Relaxed structures: Ti5Ga4

Biaxial strain was applied to Ti5Ga4 in the (0001) plane. Positive strain is tensile. The atoms and the rest of the lattice relaxed, so that the only stress is the imposed one.

Ti5Ga4 (P63/mcm), relaxed in r2SCAN:
{"group": "P6_3/mcm", "cell": {"a": 7.823, "c": 5.396}, "sites": [["Ga", "2b", 0, 0, 0], ["Ga", "6g", 0, 0.3781, 0.75], ["Ti", "4d", "1/3", "2/3", 0], ["Ti", "6g", 0, 0.2853, 0.25]]}

Ti5Ga4 (P63/mcm), -0.8% biaxial strain in the (0001) plane, relaxed in r2SCAN:
{"group": "P6_3/mcm", "cell": {"a": 7.76, "c": 5.421}, "sites": [["Ga", "2b", 0, 0, 0], ["Ga", "6g", 0, 0.3774, 0.75], ["Ti", "4d", "1/3", "2/3", 0], ["Ti", "6g", 0, 0.2859, 0.25]]}

Ti5Ga4 (P63/mcm), -0.8% biaxial strain in the (0001) plane, relaxed in PBEsol:
{"group": "P6_3/mcm", "cell": {"a": 7.719, "c": 5.36}, "sites": [["Ga", "2b", 0, 0, 0], ["Ga", "6g", 0, 0.3761, 0.75], ["Ti", "4d", "1/3", "2/3", 0], ["Ti", "6g", 0, 0.2872, 0.25]]}

Ti5Ga4 (P63/mcm), -1.6% biaxial strain in the (0001) plane, relaxed in r2SCAN:
{"group": "P6_3/mcm", "cell": {"a": 7.698, "c": 5.447}, "sites": [["Ga", "2b", 0, 0, 0], ["Ga", "6g", 0, 0.377, 0.75], ["Ti", "4d", "1/3", "2/3", 0], ["Ti", "6g", 0, 0.2863, 0.25]]}

Ti5Ga4 (P63/mcm), -1.6% biaxial strain in the (0001) plane, relaxed in PBEsol:
{"group": "P6_3/mcm", "cell": {"a": 7.656, "c": 5.385}, "sites": [["Ga", "2b", 0, 0, 0], ["Ga", "6g", 0, 0.3754, 0.75], ["Ti", "4d", "1/3", "2/3", 0], ["Ti", "6g", 0, 0.2879, 0.25]]}

Ti5Ga4 (P63/mcm), -2.4% biaxial strain in the (0001) plane, relaxed in r2SCAN:
{"group": "P6_3/mcm", "cell": {"a": 7.635, "c": 5.475}, "sites": [["Ga", "2b", 0, 0, 0], ["Ga", "6g", 0, 0.3766, 0.75], ["Ti", "4d", "1/3", "2/3", 0], ["Ti", "6g", 0, 0.2864, 0.25]]}

Ti5Ga4 (P63/mcm), -2.4% biaxial strain in the (0001) plane, relaxed in PBEsol:
{"group": "P6_3/mcm", "cell": {"a": 7.594, "c": 5.412}, "sites": [["Ga", "2b", 0, 0, 0], ["Ga", "6g", 0, 0.3751, 0.75], ["Ti", "4d", "1/3", "2/3", 0], ["Ti", "6g", 0, 0.2882, 0.25]]}

Ti5Ga4 (P63/mcm), -2.4% biaxial strain in the (0001) plane, other dimensions held, relaxed in r2SCAN:
{"group": "P6_3/mcm", "cell": {"a": 7.635, "c": 5.395}, "sites": [["Ga", "2b", 0, 0, 0], ["Ga", "6g", 0, 0.3754, 0.75], ["Ti", "4d", "1/3", "2/3", 0], ["Ti", "6g", 0, 0.2881, 0.25]]}

Ti5Ga4 (P63/mcm), -2.4% biaxial strain in the (0001) plane, other dimensions held, relaxed in PBEsol:
{"group": "P6_3/mcm", "cell": {"a": 7.594, "c": 5.335}, "sites": [["Ga", "2b", 0, 0, 0], ["Ga", "6g", 0, 0.374, 0.75], ["Ti", "4d", "1/3", "2/3", 0], ["Ti", "6g", 0, 0.2897, 0.25]]}
